Relaxed structures: ZnAl2GeO6

Hydrostatic pressure was applied to ZnAl2GeO6. The atoms and the lattice relaxed at each pressure.

ZnAl2GeO6 (P-6m2), unstable to distortion according to a learned potential, relaxed in r2SCAN+D3(BJ) (VASP):
{"group": "P-6m2", "cell": {"a": 3.121, "c": 12.153}, "sites": [["Al", "2g", 0, 0, 0.2488], ["Ge", "1c", "1/3", "2/3", 0], ["O", "1a", 0, 0, 0], ["O", "1b", 0, 0, 0.5], ["O", "2h", "1/3", "2/3", 0.1494], ["O", "2i", "2/3", "1/3", 0.298], ["Zn", "1f", "2/3", "1/3", 0.5]]}

ZnAl2GeO6 (P-6m2), unstable to distortion according to a learned potential, relaxed in rev-vdW-DF2 (VASP):
{"group": "P-6m2", "cell": {"a": 3.149, "c": 12.314}, "sites": [["Al", "2g", 0, 0, 0.2471], ["Ge", "1c", "1/3", "2/3", 0], ["O", "1a", 0, 0, 0], ["O", "1b", 0, 0, 0.5], ["O", "2h", "1/3", "2/3", 0.1491], ["O", "2i", "2/3", "1/3", 0.2969], ["Zn", "1f", "2/3", "1/3", 0.5]]}

ZnAl2GeO6 (P-6m2), unstable to distortion according to a learned potential, relaxed in LDA (CP2K):
{"group": "P-6m2", "cell": {"a": 3.11, "c": 11.969}, "sites": [["Al", "2g", 0, 0, 0.25], ["Ge", "1c", "1/3", "2/3", 0], ["O", "1a", 0, 0, 0], ["O", "1b", 0, 0, 0.5], ["O", "2h", "1/3", "2/3", 0.1503], ["O", "2i", "2/3", "1/3", 0.3003], ["Zn", "1f", "2/3", "1/3", 0.5]]}

ZnAl2GeO6 (P-6m2), at 1.5 GPa, relaxed in r2SCAN+D3(BJ) (VASP):
{"group": "P-6m2", "cell": {"a": 3.117, "c": 12.037}, "sites": [["Al", "2g", 0, 0, 0.2506], ["Ge", "1c", "1/3", "2/3", 0], ["O", "1a", 0, 0, 0], ["O", "1b", 0, 0, 0.5], ["O", "2h", "1/3", "2/3", 0.1506], ["O", "2i", "2/3", "1/3", 0.2999], ["Zn", "1f", "2/3", "1/3", 0.5]]}

ZnAl2GeO6 (P-6m2), at 1.5 GPa, relaxed in rev-vdW-DF2 (VASP):
{"group": "P-6m2", "cell": {"a": 3.144, "c": 12.177}, "sites": [["Al", "2g", 0, 0, 0.2492], ["Ge", "1c", "1/3", "2/3", 0], ["O", "1a", 0, 0, 0], ["O", "1b", 0, 0, 0.5], ["O", "2h", "1/3", "2/3", 0.1505], ["O", "2i", "2/3", "1/3", 0.2993], ["Zn", "1f", "2/3", "1/3", 0.5]]}

ZnAl2GeO6 (P-6m2), at 1.5 GPa, relaxed in LDA (CP2K):
{"group": "P-6m2", "cell": {"a": 3.105, "c": 11.877}, "sites": [["Al", "2g", 0, 0, 0.2513], ["Ge", "1c", "1/3", "2/3", 0], ["O", "1a", 0, 0, 0], ["O", "1b", 0, 0, 0.5], ["O", "2h", "1/3", "2/3", 0.1513], ["O", "2i", "2/3", "1/3", 0.3018], ["Zn", "1f", "2/3", "1/3", 0.5]]}

ZnAl2GeO6 (P-6m2), at 3 GPa, relaxed in r2SCAN+D3(BJ) (VASP):
{"group": "P-6m2", "cell": {"a": 3.113, "c": 11.939}, "sites": [["Al", "2g", 0, 0, 0.2521], ["Ge", "1c", "1/3", "2/3", 0], ["O", "1a", 0, 0, 0], ["O", "1b", 0, 0, 0.5], ["O", "2h", "1/3", "2/3", 0.1516], ["O", "2i", "2/3", "1/3", 0.3015], ["Zn", "1f", "2/3", "1/3", 0.5]]}

ZnAl2GeO6 (P-6m2), at 3 GPa, relaxed in rev-vdW-DF2 (VASP):
{"group": "P-6m2", "cell": {"a": 3.139, "c": 12.066}, "sites": [["Al", "2g", 0, 0, 0.2509], ["Ge", "1c", "1/3", "2/3", 0], ["O", "1a", 0, 0, 0], ["O", "1b", 0, 0, 0.5], ["O", "2h", "1/3", "2/3", 0.1517], ["O", "2i", "2/3", "1/3", 0.3011], ["Zn", "1f", "2/3", "1/3", 0.5]]}

ZnAl2GeO6 (P-6m2), at 3 GPa, relaxed in LDA (CP2K):
{"group": "P-6m2", "cell": {"a": 3.101, "c": 11.789}, "sites": [["Al", "2g", 0, 0, 0.2526], ["Ge", "1c", "1/3", "2/3", 0], ["O", "1a", 0, 0, 0], ["O", "1b", 0, 0, 0.5], ["O", "2h", "1/3", "2/3", 0.1522], ["O", "2i", "2/3", "1/3", 0.3032], ["Zn", "1f", "2/3", "1/3", 0.5]]}

ZnAl2GeO6 (P-6m2), at 4.5 GPa, relaxed in r2SCAN+D3(BJ) (VASP):
{"group": "P-6m2", "cell": {"a": 3.108, "c": 11.853}, "sites": [["Al", "2g", 0, 0, 0.2533], ["Ge", "1c", "1/3", "2/3", 0], ["O", "1a", 0, 0, 0], ["O", "1b", 0, 0, 0.5], ["O", "2h", "1/3", "2/3", 0.1525], ["O", "2i", "2/3", "1/3", 0.3028], ["Zn", "1f", "2/3", "1/3", 0.5]]}

ZnAl2GeO6 (P-6m2), at 4.5 GPa, relaxed in rev-vdW-DF2 (VASP):
{"group": "P-6m2", "cell": {"a": 3.134, "c": 11.972}, "sites": [["Al", "2g", 0, 0, 0.2522], ["Ge", "1c", "1/3", "2/3", 0], ["O", "1a", 0, 0, 0], ["O", "1b", 0, 0, 0.5], ["O", "2h", "1/3", "2/3", 0.1527], ["O", "2i", "2/3", "1/3", 0.3026], ["Zn", "1f", "2/3", "1/3", 0.5]]}

ZnAl2GeO6 (P-6m2), at 4.5 GPa, relaxed in LDA (CP2K):
{"group": "P-6m2", "cell": {"a": 3.096, "c": 11.716}, "sites": [["Al", "2g", 0, 0, 0.2536], ["Ge", "1c", "1/3", "2/3", 0], ["O", "1a", 0, 0, 0], ["O", "1b", 0, 0, 0.5], ["O", "2h", "1/3", "2/3", 0.1529], ["O", "2i", "2/3", "1/3", 0.3043], ["Zn", "1f", "2/3", "1/3", 0.5]]}
